Relaxed structures: Sn4As3

Films of Sn4As3 with (10-11) faces were cut to different thicknesses. Each has the bulk's composition, and bare surfaces. The in-plane lattice was held at the bulk's, and all atoms relaxed.

Sn4As3 (R-3m), relaxed in PBE+D3(BJ) (CP2K):
{"group": "R-3m", "cell": {"a": 4.114, "c": 36.24}, "sites": [["As", "3b", 0, 0, 0.5], ["As", "6c", 0, 0, 0.0707], ["Sn", "6c", 0, 0, 0.2114], ["Sn", "6c", 0, 0, 0.3641]]}

The (10-11) surface of Sn4As3 (R-3m), 3.5 Å film, relaxed in PBE+D3(BJ) (CP2K):
7
Lattice="12.3105 0.0062 0 -0.6896 4.0562 0 0 0 16.0216" pbc="T T F"
Sn 7.161 1.217 6.724
As 2.843 0.483 7.105
Sn 0.819 2.226 7.251
As 5.465 3.016 8.011
Sn 10.111 3.806 8.77
As 8.777 1.492 8.917
Sn 4.459 0.758 9.298

The (10-11) surface of Sn4As3 (R-3m), 7.0 Å film, relaxed in PBE+D3(BJ) (CP2K):
14
Lattice="12.3105 0.0062 0 -0.6896 4.0562 0 0 0 19.541" pbc="T T F"
Sn 7.06 1.2 6.802
As 2.686 0.457 6.908
Sn 0.875 2.235 7.889
As 5.325 2.992 8.05
Sn 10.494 3.871 8.423
As 8.943 1.52 8.935
Sn 3.942 0.67 9.303
Sn 6.988 3.275 10.238
As 1.986 2.424 10.606
Sn 0.435 0.074 11.117
As 5.604 0.953 11.491
Sn 10.054 1.709 11.652
As 8.243 3.488 12.633
Sn 3.869 2.745 12.739

The (10-11) surface of Sn4As3 (R-3m), 10.6 Å film, relaxed in PBE+D3(BJ) (CP2K):
21
Lattice="12.3105 0.0062 0 -0.6896 4.0562 0 0 0 23.0603" pbc="T T F"
As 2.823 0.48 6.541
Sn 7.651 1.301 7.151
Sn 0.915 2.242 7.36
As 5.67 3.051 8.081
Sn 10.451 3.864 8.435
Sn 4.108 0.698 8.94
As 9.254 1.573 9.529
As 1.838 2.399 9.976
Sn 6.866 3.254 10.549
Sn 0.629 0.107 10.89
As 5.464 0.929 11.53
Sn 10.3 1.751 12.171
Sn 3.373 2.66 12.512
As 8.401 3.515 13.084
As 1.674 0.285 13.532
Sn 6.821 1.16 14.12
Sn -0.213 2.051 14.626
As 4.569 2.863 14.979
Sn 9.324 3.672 15.7
Sn 3.277 0.557 15.91
As 8.105 1.378 16.519
